Relaxed structures: Pb4SnSe2Te3

In Pb4SnSe2Te3, one Te atom in 9 (site 2 of 2) was replaced by As, I or Bi. All runs used one cell of 30 atoms, in which the atoms and the lattice relaxed.

Pb4SnSe2Te3 (C2/m), relaxed in PBEsol:
{"group": "C2/m", "cell": {"a": 7.688, "b": 4.437, "c": 18.301, "beta": 98.1}, "sites": [["Pb", "4i", 0.1061, 0.5, 0.8187], ["Pb", "4i", 0.202, 0, 0.6061], ["Se", "4i", 0.1962, 0.5, 0.0883], ["Sn", "2a", 0, 0, 0], ["Te", "2d", 0, 0.5, 0.5], ["Te", "4i", 0.0962, 0, 0.288]]}

As substituting for Te (site 2 of 2) in Pb4SnSe2Te3 (C2/m), 1 in 9, relaxed in r2SCAN (doubtful: the cells may differ in a second way, such as a distortion that only some of them made, so their differences needn't come from the stated change):
30
Lattice="6.8099 -3.9317 0.0432 6.7426 3.8152 0.0216 -2.1815 1.2595 18.1382" pbc="T T T"
Se 4.64 -2.676 1.642
Se 2.345 1.212 1.62
Se 6.848 1.185 1.637
Pb 2.252 -1.292 3.316
Pb 6.762 -1.343 3.338
Pb 4.462 2.563 3.319
Te 4.622 -0.095 5.275
Te 9.131 -0.133 5.298
Te 6.843 3.753 5.275
Pb 11.317 1.173 7.245
Pb 2.282 1.253 7.202
Pb 6.798 1.214 7.269
Te 2.409 -1.357 9.143
Te 4.583 2.493 9.13
Te 6.897 -1.446 9.164
Pb 4.686 0.011 11.12
Pb 6.783 3.644 11.12
Pb 8.894 0.004 11.187
Te 2.361 1.202 12.935
As 6.839 1.19 12.944
Te 4.657 -2.684 12.957
Pb 6.785 -1.156 14.715
Pb 8.844 2.41 14.715
Pb 4.632 2.464 14.744
Se 9.217 -0.183 16.552
Se 4.658 -0.106 16.551
Se 6.871 3.727 16.551
Sn 11.19 1.237 18.121
Sn 2.165 1.33 18.078
Sn 6.665 1.291 18.134

As substituting for Te (site 2 of 2) in Pb4SnSe2Te3 (C2/m), 1 in 9, relaxed in PBEsol:
30
Lattice="6.651 -3.84 0.0221 6.6185 3.7836 0.0111 -2.1718 1.2539 17.9597" pbc="T T T"
Se 6.642 1.235 1.582
Se 11.056 1.217 1.586
Se 2.214 1.261 1.564
Pb 2.235 -1.283 3.261
Pb 6.651 -1.313 3.273
Pb 4.415 2.521 3.259
Te 4.45 -0.021 5.191
Te 8.851 -0.04 5.2
Te 6.634 3.761 5.191
Pb 4.454 -2.572 7.129
Pb 2.227 1.25 7.118
Pb 6.649 1.231 7.2
Te 6.662 -1.362 9.048
Te 2.283 -1.268 9.037
Te 4.396 2.532 9.037
Pb 4.594 0.045 11.03
Pb 8.729 0.03 11.031
Pb 6.649 3.604 11.03
Te 2.239 1.245 12.804
As 6.659 1.225 12.815
Te 11.083 1.203 12.827
Pb 6.666 -1.154 14.598
Pb 4.591 2.419 14.596
Pb 8.723 2.409 14.598
Se 4.431 -0.061 16.367
Se 8.914 -0.077 16.377
Se 0.04 0.014 16.356
Sn 2.253 1.245 17.899
Sn 6.67 1.219 17.931
Sn 11.09 1.191 17.921

I substituting for Te (site 2 of 2) in Pb4SnSe2Te3 (C2/m), 1 in 9, relaxed in r2SCAN:
30
Lattice="6.8415 -3.95 0.0119 6.8165 3.9067 0.006 -2.2559 1.3024 18.1729" pbc="T T T"
Sn 4.558 -0.016 0.025
Sn 6.821 3.903 0.025
Sn 9.108 -0.031 0.072
Se 2.272 1.339 1.625
Se 6.858 1.268 1.63
Se 11.346 1.255 1.637
Pb 2.284 -1.317 3.232
Pb 6.836 -1.334 3.237
Pb 4.553 2.599 3.23
Te 0.006 0.001 5.239
Te 4.555 -0.02 5.245
Te 9.115 -0.034 5.235
Pb 6.834 1.282 7.024
Pb 4.57 -2.637 7.096
Pb 2.28 1.296 7.09
Te 6.844 -1.314 9.108
Te 4.577 2.586 9.1
Te 9.088 2.572 9.108
Pb 4.452 -0.089 10.933
Pb 9.238 -0.106 10.941
Pb 0.014 0.125 10.927
Te 4.579 -2.641 12.991
Te 2.287 1.291 12.985
I 6.842 1.278 12.98
Pb 6.854 -1.483 15.008
Pb 2.422 -1.259 15.002
Pb 4.444 2.663 14.999
Se 9.146 -0.052 16.628
Se 0.021 0.005 16.614
Se 4.558 -0.035 16.62

I substituting for Te (site 2 of 2) in Pb4SnSe2Te3 (C2/m), 1 in 9, relaxed in PBEsol:
30
Lattice="6.7516 -3.898 0.013 6.7255 3.8528 0.0065 -2.2237 1.2839 17.8977" pbc="T T T"
Sn -0.001 0.003 0.033
Sn 4.49 -0.016 0.039
Sn 8.986 -0.031 0.065
Se 2.242 1.291 1.583
Se 6.744 1.264 1.587
Se 11.221 1.25 1.596
Pb 6.743 -1.312 3.199
Pb 4.492 2.564 3.193
Pb 8.974 2.552 3.199
Te 0.008 0.004 5.137
Te 4.493 -0.024 5.144
Te 8.999 -0.038 5.147
Pb 6.745 1.263 6.936
Pb 4.51 -2.604 7.007
Pb 2.251 1.279 7.001
Te 4.524 2.545 8.946
Te 6.758 -1.292 8.955
Te 8.964 2.529 8.955
Pb 4.4 -0.089 10.788
Pb 9.115 -0.105 10.797
Pb 0.017 0.117 10.782
Te 4.522 -2.608 12.784
Te 2.26 1.271 12.777
I 6.754 1.258 12.783
Pb 6.767 -1.447 14.794
Pb 2.378 -1.254 14.788
Pb 4.403 2.615 14.787
Se 4.531 -0.021 16.362
Se 8.995 -0.036 16.369
Se 6.75 3.823 16.362

Bi substituting for Te (site 2 of 2) in Pb4SnSe2Te3 (C2/m), 1 in 9, relaxed in r2SCAN (doubtful: the cells may differ in a second way, such as a distortion that only some of them made, so their differences needn't come from the stated change):
30
Lattice="6.8715 -3.9673 0.0442 6.7937 3.8325 0.0221 -2.1999 1.2701 18.2241" pbc="T T T"
Se 11.471 1.119 1.708
Se 2.372 1.228 1.664
Se 6.93 1.169 1.674
Pb 2.255 -1.294 3.33
Pb 4.482 2.582 3.337
Pb 6.803 -1.351 3.352
Te 9.221 -0.154 5.314
Te 4.67 -0.109 5.295
Te 6.907 3.765 5.295
Pb 4.606 -2.659 7.216
Pb 6.847 1.216 7.248
Pb 2.289 1.263 7.194
Te 2.417 -1.394 9.131
Te 4.657 2.481 9.125
Te 6.971 -1.442 9.153
Pb 9.096 -0.082 11.104
Pb 4.611 -0.04 11.084
Pb 6.817 3.782 11.084
Te 4.715 -2.718 13.02
Te 2.395 1.198 12.997
Bi 6.922 1.173 13.006
Pb 6.82 -1.328 14.903
Pb 4.562 2.536 14.861
Pb 9.037 2.512 14.903
Se 9.275 -0.185 16.694
Se 4.727 -0.132 16.673
Se 6.955 3.727 16.673
Sn 6.702 1.301 18.227
Sn 2.145 1.374 18.213
Sn 11.232 1.243 18.257

Bi substituting for Te (site 2 of 2) in Pb4SnSe2Te3 (C2/m), 1 in 9, relaxed in PBEsol:
30
Lattice="6.6741 -3.8533 0.0131 6.6508 3.8129 0.0065 -2.198 1.269 18.0646" pbc="T T T"
Se 11.103 1.238 1.611
Se 2.224 1.271 1.598
Se 6.665 1.254 1.606
Pb 2.236 -1.286 3.273
Pb 6.673 -1.307 3.279
Pb 4.435 2.542 3.276
Te 4.456 -0.017 5.199
Te 8.891 -0.031 5.207
Te 6.661 3.802 5.199
Pb 4.463 -2.574 7.131
Pb 2.229 1.262 7.124
Pb 6.675 1.248 7.153
Te 2.24 -1.289 9.029
Te 6.678 -1.309 9.036
Te 4.451 2.532 9.019
Pb 4.48 -0.008 10.987
Pb 8.884 -0.027 10.981
Pb 6.665 3.777 10.987
Te 4.465 -2.575 12.889
Bi 6.686 1.241 12.874
Te 2.23 1.261 12.882
Pb 6.679 -1.279 14.781
Pb 4.483 2.514 14.765
Pb 8.865 2.508 14.781
Se 4.471 -0.018 16.513
Se 8.903 -0.038 16.517
Se 6.67 3.79 16.513
Sn 6.675 1.248 18.04
Sn 11.118 1.226 18.069
Sn 2.242 1.265 18.055
